Relaxed structures: PbZn4S4Te

In PbZn4S4Te, every Pb atom was replaced by Mg or Hg. Each began in the structure of PbZn4S4Te, and the atoms and the lattice relaxed within its symmetry.

PbZn4S4Te (Imm2), unstable to distortion according to a learned potential, relaxed in HSE06 (VASP):
{"group": "Imm2", "cell": {"a": 3.961, "b": 4.058, "c": 29.909}, "sites": [["Pb", "2b", 0, 0.5, 0.1895], ["S", "2a", 0, 0, 0.124], ["S", "2a", 0, 0, 0.3672], ["S", "2a", 0, 0, 0.5385], ["S", "2a", 0, 0, 0.9529], ["Te", "2a", 0, 0, 0.7683], ["Zn", "2b", 0, 0.5, 0.4097], ["Zn", "2b", 0, 0.5, 0.5809], ["Zn", "2b", 0, 0.5, 0.8236], ["Zn", "2b", 0, 0.5, 0.9953]]}

PbZn4S4Te (Imm2), unstable to distortion according to a learned potential, relaxed in PBEsol (VASP):
{"group": "Imm2", "cell": {"a": 3.911, "b": 4.0, "c": 29.677}, "sites": [["Pb", "2b", 0, 0.5, 0.1894], ["S", "2a", 0, 0, 0.1232], ["S", "2a", 0, 0, 0.3676], ["S", "2a", 0, 0, 0.5383], ["S", "2a", 0, 0, 0.953], ["Te", "2a", 0, 0, 0.7688], ["Zn", "2b", 0, 0.5, 0.4098], ["Zn", "2b", 0, 0.5, 0.5806], ["Zn", "2b", 0, 0.5, 0.8242], ["Zn", "2b", 0, 0.5, 0.9952]]}

PbZn4S4Te (Imm2), unstable to distortion according to a learned potential, relaxed in r2SCAN (VASP):
{"group": "Imm2", "cell": {"a": 3.942, "b": 4.033, "c": 29.811}, "sites": [["Pb", "2b", 0, 0.5, 0.1895], ["S", "2a", 0, 0, 0.1231], ["S", "2a", 0, 0, 0.3677], ["S", "2a", 0, 0, 0.5382], ["S", "2a", 0, 0, 0.9529], ["Te", "2a", 0, 0, 0.7691], ["Zn", "2b", 0, 0.5, 0.4098], ["Zn", "2b", 0, 0.5, 0.5805], ["Zn", "2b", 0, 0.5, 0.8242], ["Zn", "2b", 0, 0.5, 0.9951]]}

MgZn4S4Te (Imm2), relaxed in PBEsol (VASP):
{"group": "Imm2", "cell": {"a": 3.917, "b": 3.948, "c": 27.843}, "sites": [["Mg", "2b", 0, 0.5, 0.1883], ["S", "2a", 0, 0, 0.1367], ["S", "2a", 0, 0, 0.3612], ["S", "2a", 0, 0, 0.5447], ["S", "2a", 0, 0, 0.9531], ["Te", "2a", 0, 0, 0.7557], ["Zn", "2b", 0, 0.5, 0.4068], ["Zn", "2b", 0, 0.5, 0.5902], ["Zn", "2b", 0, 0.5, 0.8147], ["Zn", "2b", 0, 0.5, 0.9985]]}

MgZn4S4Te (Imm2), relaxed in r2SCAN (VASP):
{"group": "Imm2", "cell": {"a": 3.944, "b": 3.972, "c": 27.897}, "sites": [["Mg", "2b", 0, 0.5, 0.1883], ["S", "2a", 0, 0, 0.1373], ["S", "2a", 0, 0, 0.3611], ["S", "2a", 0, 0, 0.545], ["S", "2a", 0, 0, 0.9532], ["Te", "2a", 0, 0, 0.7552], ["Zn", "2b", 0, 0.5, 0.4068], ["Zn", "2b", 0, 0.5, 0.5904], ["Zn", "2b", 0, 0.5, 0.8143], ["Zn", "2b", 0, 0.5, 0.9986]]}

HgZn4S4Te (Imm2), relaxed in PBEsol (VASP):
{"group": "Imm2", "cell": {"a": 3.937, "b": 3.971, "c": 28.062}, "sites": [["Hg", "2b", 0, 0.5, 0.1895], ["S", "2a", 0, 0, 0.1331], ["S", "2a", 0, 0, 0.3624], ["S", "2a", 0, 0, 0.5433], ["S", "2a", 0, 0, 0.9529], ["Te", "2a", 0, 0, 0.7584], ["Zn", "2b", 0, 0.5, 0.4076], ["Zn", "2b", 0, 0.5, 0.5882], ["Zn", "2b", 0, 0.5, 0.8166], ["Zn", "2b", 0, 0.5, 0.9979]]}

HgZn4S4Te (Imm2), relaxed in r2SCAN (VASP):
{"group": "Imm2", "cell": {"a": 3.964, "b": 3.997, "c": 28.211}, "sites": [["Hg", "2a", 0, 0, 0.1897], ["S", "2b", 0, 0.5, 0.1328], ["S", "2b", 0, 0.5, 0.3626], ["S", "2b", 0, 0.5, 0.5431], ["S", "2b", 0, 0.5, 0.9529], ["Te", "2b", 0, 0.5, 0.7587], ["Zn", "2a", 0, 0, 0.4077], ["Zn", "2a", 0, 0, 0.5881], ["Zn", "2a", 0, 0, 0.8168], ["Zn", "2a", 0, 0, 0.9978]]}
